CaZn3O4 (Pmm2)

CaZn3O4 was built from MgZn3O4 (I-42m; itself made from ZnO by substitution) by replacing Mg by Ca, then rearranging the Ca and Zn atoms into a pattern of space group Aem2.

How was it computed?
We optimised the atoms and lattice with plane-wave r2SCAN in VASP, keeping the symmetry. We then ran the hybrid HSE06@PBE (GPAW) on the result. For comparison we relaxed it with PBEsol (VASP).

Computing times, on virtual CPUs of a shared server
Method | k-points | One run
r2SCAN (VASP) | 5×5×4 | not given
r2SCAN (GPAW) | 5×5×4 | 91 min on 8 CPUs
PBEsol (VASP) | 5×5×4 | not given
mBJ (VASP) | 5×5×4 | not given
HSE06@PBE (GPAW) | 3×3×2 | 3.8 min on 8 CPUs
One run is the wall time to compute the 16-atom cell from scratch, at fixed geometry with those k-points, plus any analysis of its bands, orbitals and charges, which differs between methods.

Where are the atoms?
data_CaZn3O4
_symmetry_space_group_name_H-M 'Pmm2'
_symmetry_Int_Tables_number 25
_cell_length_a 3.388
_cell_length_b 6.874
_cell_length_c 4.475
_cell_angle_alpha 90
_cell_angle_beta 90
_cell_angle_gamma 90
loop_
_atom_site_label
_atom_site_fract_x
_atom_site_fract_y
_atom_site_fract_z
O1 0.5 0.2262 0.7703
O2 0 0 0.2658
O3 0 0.5 0.1839
Zn1 0 0.2339 0.001
Ca1 0.5 0.5 0.5032
Zn2 0.5 0 0.5043

What does the calculation predict?
Property | Method and value
Band gap (eV) | r2SCAN gives 1.69, HSE06@PBE gives 2.97, PBEsol gives 1.22
Formation energy (eV/atom) | r2SCAN gives −1.968, PBEsol gives −1.809
Volume per atom (Å³) | r2SCAN gives 13.03, PBEsol gives 12.95
Harmonic-mean electron mass (m_e) | r2SCAN gives 0.271, PBEsol gives 0.241

In r2SCAN the valence edge is mainly O p and Zn d; the conduction edge is mainly Zn s and O s. mBJ in the program VASP disagrees on the harmonic-mean electron mass, giving 0.405 m_e. Local-orbital RPBE in the program SIESTA disagrees on the volume per atom, giving 14.01 Å³. The force field rigid-ion Morse has no result, as it relaxes the crystal to another structure.

What is known of its stability?
At 0 K, local-orbital RPBE in the program SIESTA finds no imaginary vibration at the zone centre. In r2SCAN another ordering, of space group Fmm2, lies 12 meV/atom lower.